Relaxed structures: ScInW2O8

In ScInW2O8, every Sc atom was replaced by Al, Y or Lu. Each began in the structure of ScInW2O8, and the atoms and the lattice relaxed within its symmetry.

ScInW2O8 (P-3m1), relaxed in HSE06:
{"group": "P-3m1", "cell": {"a": 5.843, "c": 7.568}, "sites": [["In", "1b", 0, 0, 0.5], ["O", "2d", "1/3", "2/3", 0.4669], ["O", "6i", 0.166, 0.3321, 0.1644], ["Sc", "1a", 0, 0, 0], ["W", "2d", "1/3", "2/3", 0.2385]]}

ScInW2O8 (P-3m1), relaxed in PBEsol:
{"group": "P-3m1", "cell": {"a": 5.825, "c": 7.264}, "sites": [["In", "1b", 0, 0, 0.5], ["O", "2d", "1/3", "2/3", 0.4898], ["O", "6i", 0.1647, 0.3295, 0.1719], ["Sc", "1a", 0, 0, 0], ["W", "2d", "1/3", "2/3", 0.2501]]}

AlInW2O8 (P-3m1), relaxed in PBEsol:
{"group": "P-3m1", "cell": {"a": 5.589, "c": 7.202}, "sites": [["Al", "1a", 0, 0, 0], ["In", "1b", 0, 0, 0.5], ["O", "2d", "1/3", "2/3", 0.4734], ["O", "6i", 0.1576, 0.3152, 0.1543], ["W", "2d", "1/3", "2/3", 0.2312]]}

AlInW2O8 (P-3m1), relaxed in r2SCAN:
{"group": "P-3m1", "cell": {"a": 5.587, "c": 7.258}, "sites": [["Al", "1a", 0, 0, 0], ["In", "1b", 0, 0, 0.5], ["O", "2d", "1/3", "2/3", 0.4687], ["O", "6i", 0.1578, 0.3156, 0.1526], ["W", "2d", "1/3", "2/3", 0.2289]]}

YInW2O8 (P-3m1), unstable to distortion according to a learned potential, relaxed in PBEsol:
{"group": "P-3m1", "cell": {"a": 5.981, "c": 7.399}, "sites": [["In", "1b", 0, 0, 0.5], ["O", "2d", "1/3", "2/3", 0.4997], ["O", "6i", 0.1693, 0.3387, 0.1862], ["W", "2d", "1/3", "2/3", 0.2645], ["Y", "1a", 0, 0, 0]]}

YInW2O8 (P-3m1), unstable to distortion according to a learned potential, relaxed in r2SCAN:
{"group": "P-3m1", "cell": {"a": 5.996, "c": 7.457}, "sites": [["In", "1b", 0, 0, 0.5], ["O", "2d", "1/3", "2/3", 0.4962], ["O", "6i", 0.1701, 0.3401, 0.1854], ["W", "2d", "1/3", "2/3", 0.2633], ["Y", "1a", 0, 0, 0]]}

LuInW2O8 (P-3m1), relaxed in PBEsol:
{"group": "P-3m1", "cell": {"a": 5.94, "c": 7.347}, "sites": [["In", "1b", 0, 0, 0.5], ["Lu", "1a", 0, 0, 0], ["O", "2d", "1/3", "2/3", 0.4969], ["O", "6i", 0.1681, 0.3362, 0.1816], ["W", "2d", "1/3", "2/3", 0.2599]]}

LuInW2O8 (P-3m1), relaxed in r2SCAN:
{"group": "P-3m1", "cell": {"a": 5.95, "c": 7.4}, "sites": [["In", "1b", 0, 0, 0.5], ["Lu", "1a", 0, 0, 0], ["O", "2d", "1/3", "2/3", 0.4931], ["O", "6i", 0.1687, 0.3374, 0.1804], ["W", "2d", "1/3", "2/3", 0.2584]]}

LuInW2O8 (P-3m1), held on the lattice of ScInW2O8, relaxed in HSE06:
{"group": "P-3m1", "cell": {"a": 5.843, "c": 7.571}, "sites": [["In", "1b", 0, 0, 0.5], ["Lu", "1a", 0, 0, 0], ["O", "2d", "1/3", "2/3", 0.4887], ["O", "6i", 0.1677, 0.3354, 0.1817], ["W", "2d", "1/3", "2/3", 0.26]]}

LuInW2O8 (P-3m1), held on the lattice of ScInW2O8, relaxed in PBEsol:
{"group": "P-3m1", "cell": {"a": 5.825, "c": 7.264}, "sites": [["In", "1b", 0, 0, 0.5], ["Lu", "1a", 0, 0, 0], ["O", "2d", "1/3", "2/3", 0.5107], ["O", "6i", 0.1664, 0.3328, 0.1882], ["W", "2d", "1/3", "2/3", 0.2706]]}

LuInW2O8 (P-3m1), held on the lattice of ScInW2O8, relaxed in r2SCAN:
{"group": "P-3m1", "cell": {"a": 5.836, "c": 7.318}, "sites": [["In", "1b", 0, 0, 0.5], ["Lu", "1a", 0, 0, 0], ["O", "2d", "1/3", "2/3", 0.5066], ["O", "6i", 0.167, 0.334, 0.1869], ["W", "2d", "1/3", "2/3", 0.2687]]}
